Relaxed structures: TbHO2

In TbHO2, every Tb atom was replaced by La, Sm or Dy. Each began in the structure of TbHO2, and the atoms and the lattice relaxed within its symmetry.

TbHO2 (P21/m), spin-polarized, relaxed in PBEsol (our DFT code):
{"group": "P2_1/m", "cell": {"a": 4.287, "b": 3.634, "c": 5.973, "beta": 108.63}, "sites": [["H", "2e", 0.4884, 0.25, 0.0779], ["O", "2e", 0.2544, 0.25, 0.0615], ["O", "2e", 0.2658, 0.25, 0.5496], ["Tb", "2e", 0.1693, 0.75, 0.3095]]}

TbHO2 (P21/m), spin-polarized, relaxed in r2SCAN (VASP):
{"group": "P2_1/m", "cell": {"a": 4.332, "b": 3.66, "c": 6.018, "beta": 108.62}, "sites": [["H", "2e", 0.4824, 0.25, 0.0779], ["O", "2e", 0.2534, 0.25, 0.0622], ["O", "2e", 0.2667, 0.25, 0.5507], ["Tb", "2e", 0.171, 0.75, 0.3101]]}

LaHO2 (P21/m), unstable to distortion according to a learned potential, relaxed in PBEsol (our DFT code):
{"group": "P2_1/m", "cell": {"a": 4.407, "b": 3.901, "c": 6.367, "beta": 107.16}, "sites": [["H", "2e", 0.4832, 0.25, 0.0681], ["La", "2e", 0.1701, 0.75, 0.3065], ["O", "2e", 0.2584, 0.25, 0.059], ["O", "2e", 0.2595, 0.25, 0.5372]]}

SmHO2 (P21/m), spin-polarized, relaxed in PBEsol (our DFT code):
{"group": "P2_1/m", "cell": {"a": 4.325, "b": 3.721, "c": 6.052, "beta": 107.72}, "sites": [["H", "2e", 0.4842, 0.25, 0.0759], ["O", "2e", 0.2536, 0.25, 0.0628], ["O", "2e", 0.2637, 0.25, 0.5482], ["Sm", "2e", 0.1742, 0.75, 0.3097]]}

SmHO2 (P21/m), spin-polarized, relaxed in r2SCAN (VASP):
{"group": "P2_1/m", "cell": {"a": 4.396, "b": 3.762, "c": 6.102, "beta": 108.27}, "sites": [["H", "2e", 0.4768, 0.25, 0.0796], ["O", "2e", 0.2517, 0.25, 0.0657], ["O", "2e", 0.2653, 0.25, 0.5507], ["Sm", "2e", 0.1707, 0.75, 0.3107]]}

DyHO2 (P21/m), spin-polarized, relaxed in PBEsol (our DFT code):
{"group": "P2_1/m", "cell": {"a": 4.264, "b": 3.614, "c": 5.929, "beta": 108.61}, "sites": [["Dy", "2e", 0.1689, 0.75, 0.3099], ["H", "2e", 0.4894, 0.25, 0.0778], ["O", "2e", 0.2543, 0.25, 0.0611], ["O", "2e", 0.2661, 0.25, 0.5507]]}

DyHO2 (P21/m), spin-polarized, relaxed in r2SCAN (VASP):
{"group": "P2_1/m", "cell": {"a": 4.297, "b": 3.672, "c": 5.962, "beta": 108.86}, "sites": [["Dy", "2e", 0.1696, 0.75, 0.3104], ["H", "2e", 0.4841, 0.25, 0.0778], ["O", "2e", 0.2532, 0.25, 0.0617], ["O", "2e", 0.2662, 0.25, 0.5497]]}

LaHO2 (P21/m), held on the lattice of TbHO2, relaxed in PBEsol (our DFT code):
{"group": "P2_1/m", "cell": {"a": 4.287, "b": 3.634, "c": 5.973, "beta": 108.63}, "sites": [["H", "2e", 0.475, 0.75, 0.917], ["La", "2e", 0.1649, 0.75, 0.2989], ["O", "2e", 0.2649, 0.25, 0.55], ["O", "2e", 0.2896, 0.25, 0.0587]]}

LaHO2 (P21/m), held on the lattice of TbHO2, relaxed in r2SCAN (VASP):
{"group": "P2_1/m", "cell": {"a": 4.333, "b": 3.66, "c": 6.018, "beta": 108.63}, "sites": [["H", "2e", 0.4817, 0.75, 0.9176], ["La", "2e", 0.165, 0.75, 0.2998], ["O", "2e", 0.2655, 0.25, 0.551], ["O", "2e", 0.2879, 0.25, 0.0588]]}
